Crystal record: ScAlB2N4 (R3m)

This crystal was built from GaAlB2N4 (R3m; itself made from BN by substitution) by replacing Ga by Sc.

Method
Structure relaxed by PBEsol in the program VASP. Also run on that structure: SCAN (VASP). Relaxed separately: the machine-learned potential PET-OMAD-S.

Computing times, on virtual CPUs of a shared server
Method | k-points | One run
PBEsol (VASP) | 11×11×11 | 1.8 min on 1 CPU
SCAN (VASP) | 11×11×11 | 4.3 min on 2 CPUs
PET-OMAD-S | n/a | under 1 s on 1 CPU
One run is the wall time to compute the 8-atom cell from scratch, at fixed geometry with those k-points, plus any analysis of its bands, orbitals and charges, which differs between methods.

A machine-learned potential finds that this structure, once disturbed, distorts and gains at least 72 meV per atom.

Structure
The crystal is trigonal, R3m (No. 160, hexagonal axes), with a = 2.891 Å, c = 29.482 Å. Its sites are B 3a (0, 0, 0.0069), 3a (0, 0, 0.7433); N 3a (0, 0, 0.3233), 3a (0, 0, 0.5674), 3a (0, 0, 0.7947), 3a (0, 0, 0.0590); Al 3a (0, 0, 0.2590); Sc 3a (0, 0, 0.4964). Sc has 4 N at 1.96 to 2.09 Å; Al has 4 N at 1.82 to 1.89 Å; B has 4 N at 1.52 to 1.75 Å.

Properties
Band gap (eV): PBEsol gives 2.26, SCAN gives 2.60
Formation energy (eV/atom): PBEsol gives −0.954, PET-OMAD-S gives −0.970
Volume per atom (Å³): PBEsol gives 8.89, PET-OMAD-S gives 8.86
Harmonic-mean electron mass (m_e): PBEsol gives 3.482
Harmonic-mean hole mass (m_e): PBEsol gives 0.76
Long-wavelength refractive index: PBEsol gives 2.54
Highest TO phonon at Γ (cm⁻¹): PBEsol gives 1114, PET-OMAD-S gives 1111

In PBEsol the gap is indirect; the valence edge is mainly N p; the conduction edge is mainly Sc d.

Stability
At 0 K, PBEsol finds it unstable, with imaginary vibration at the zone centre (down to 54i cm⁻¹).